Relaxed structures: HfZrTa2Se8

Superlattices of HfZrTa2Se8 and HfZrNb2Se8 were built with (001) interfaces. Each has n planes of Ta and then n of Nb, and n was varied. Indices refer to the conventional cell of the ordered crystal (P2/m). Each stands free: its atoms and lattice relaxed, so the two kinds of layer share one in-plane lattice. The two pure crystals are given unstrained, in the same structure.

HfZrTaNbSe8 (P2/m), 1 + 1 superlattice, relaxed in rev-vdW-DF2 (VASP):
{"group": "P2/m", "cell": {"a": 6.251, "b": 3.591, "c": 12.36, "beta": 90.12}, "sites": [["Hf", "1h", 0.5, 0.5, 0.5], ["Nb", "1c", 0, 0, 0.5], ["Se", "2m", 0.3284, 0, 0.6322], ["Se", "2m", 0.3417, 0, 0.132], ["Se", "2n", 0.1623, 0.5, 0.3682], ["Se", "2n", 0.1759, 0.5, 0.8665], ["Ta", "1e", 0.5, 0.5, 0], ["Zr", "1a", 0, 0, 0]]}

HfZrTaNbSe8 (Pm), 2 + 2 superlattice, relaxed in rev-vdW-DF2 (VASP):
{"group": "Pm", "cell": {"a": 6.25, "b": 3.592, "c": 24.738, "beta": 90.11}, "sites": [["Hf", "1b", 0.4998, 0.5, 0.2503], ["Hf", "1b", 0.5002, 0.5, 0.7497], ["Nb", "1a", 0.9999, 0, 0.2504], ["Nb", "1b", 0.5001, 0.5, 0.4996], ["Se", "1a", 0.3271, 0, 0.8156], ["Se", "1a", 0.3282, 0, 0.3163], ["Se", "1a", 0.3407, 0, 0.5659], ["Se", "1a", 0.3414, 0, 0.0663], ["Se", "1a", 0.6581, 0, 0.9343], ["Se", "1a", 0.66, 0, 0.4335], ["Se", "1a", 0.6715, 0, 0.1843], ["Se", "1a", 0.6733, 0, 0.6838], ["Se", "1b", 0.1613, 0.5, 0.6841], ["Se", "1b", 0.162, 0.5, 0.1845], ["Se", "1b", 0.1745, 0.5, 0.4329], ["Se", "1b", 0.1758, 0.5, 0.9336], ["Se", "1b", 0.8239, 0.5, 0.067], ["Se", "1b", 0.8258, 0.5, 0.5666], ["Se", "1b", 0.8374, 0.5, 0.3162], ["Se", "1b", 0.8394, 0.5, 0.8153], ["Ta", "1a", 0.0002, 0, 0.7496], ["Ta", "1b", 0.4999, 0.5, 0.0004], ["Zr", "1a", 0.0002, 0, 0.4997], ["Zr", "1a", 0.9998, 0, 0.0003]]}

HfZrNb2Se8 (P2/m), relaxed in r2SCAN+D3(BJ) (VASP):
{"group": "P2/m", "cell": {"a": 6.285, "b": 3.607, "c": 12.381, "beta": 90.16}, "sites": [["Hf", "1h", 0.5, 0.5, 0.5], ["Nb", "1c", 0, 0, 0.5], ["Nb", "1e", 0.5, 0.5, 0], ["Se", "2m", 0.3286, 0, 0.6293], ["Se", "2m", 0.3406, 0, 0.13], ["Se", "2n", 0.1626, 0.5, 0.3708], ["Se", "2n", 0.1747, 0.5, 0.8687], ["Zr", "1a", 0, 0, 0]]}

HfZrNb2Se8 (P2/m), relaxed in rev-vdW-DF2 (VASP):
{"group": "P2/m", "cell": {"a": 6.246, "b": 3.589, "c": 12.337, "beta": 90.1}, "sites": [["Hf", "1h", 0.5, 0.5, 0.5], ["Nb", "1c", 0, 0, 0.5], ["Nb", "1e", 0.5, 0.5, 0], ["Se", "2m", 0.3283, 0, 0.6325], ["Se", "2m", 0.3403, 0, 0.1329], ["Se", "2n", 0.1624, 0.5, 0.3679], ["Se", "2n", 0.1744, 0.5, 0.8658], ["Zr", "1a", 0, 0, 0]]}
